Crystal record: Ta2VCu (P42/mmc)

This crystal was derived from Ti2VAu (P42/mmc) by replacing Au by Cu, then replacing Ti by Ta.

Method
r2SCAN: meta-GGA DFT, gave the structure
HSE06: hybrid DFT, relaxed for itself
PBEsol: plane-wave DFT, relaxed for itself
SevenNet-0: machine-learned potential, relaxed for itself

Computing times, on virtual CPUs of a shared AMD EPYC server
Method | k-points | One run
r2SCAN | 8×8×8 | 69 s on 2 CPUs
PBEsol | 8×8×8 | 77 s on 1 CPU
r2SCAN+D3(BJ) | 8×8×8 | 75 s on 1 CPU
HSE06 | 7×7×7 | 77 s on 12 CPUs
SevenNet-0 | n/a | under 1 s on 1 CPU
One run is the wall time to compute the 8-atom cell from scratch, at fixed geometry with those k-points, plus any analysis of its bands, orbitals and charges, which differs between methods.

r2SCAN tends to overstate a metal's moments. HSE06 tends to make a metal's bands too wide and its moments too large, so a GGA is often nearer to measurement. The density of states is a broadened average over interpolated bands, and can be 20% or more from the value at the Fermi level itself. Bulk Ta2VCu was computed with parallel spins. At its relaxed geometry under PBEsol, the lower of two antiparallel starts ends within 15 meV per magnetic atom, so the true order is left open. That test may not hold for r2SCAN, which finds much larger moments.

Structure
The crystal is tetragonal (P42/mmc). Its primitive cell in POSCAR format:
Ta2VCu
1.0
5.034 0 0
0 5.034 0
0 0 4.9094
Ta V Cu
4 2 2
Direct
0.2506 0 0
0.7494 0 0
0 0.2506 0.5
0 0.7494 0.5
0.5 0.5 0.25
0.5 0.5 0.75
0 0.5 0
0.5 0 0.5

Stability
At 0 K, r2SCAN finds no imaginary vibration at the zone centre, though HSE06 finds it unstable, with imaginary vibration at the zone centre (down to 235i cm⁻¹). In r2SCAN it is unstable against its elements.

Properties
Property | r2SCAN | HSE06 | PBEsol | SevenNet-0
Formation energy (eV/atom) | 0.136 | n/a | 0.150 | 0.146
Spin moment per atom (μB) | 0.33 | 0.59 | 0.17 | n/a
Volume per atom (Å³) | 15.55 | n/a | 15.21 | 15.88
Bulk modulus (GPa) | n/a | n/a | n/a | 187
Density of states within 0.4 eV of E_F (states/eV per atom) | 0.96 | 0.60 | 1.19 | n/a

It has no band gap in r2SCAN, and the states at the Fermi level are mainly Ta d and V d. It has none in HSE06 either.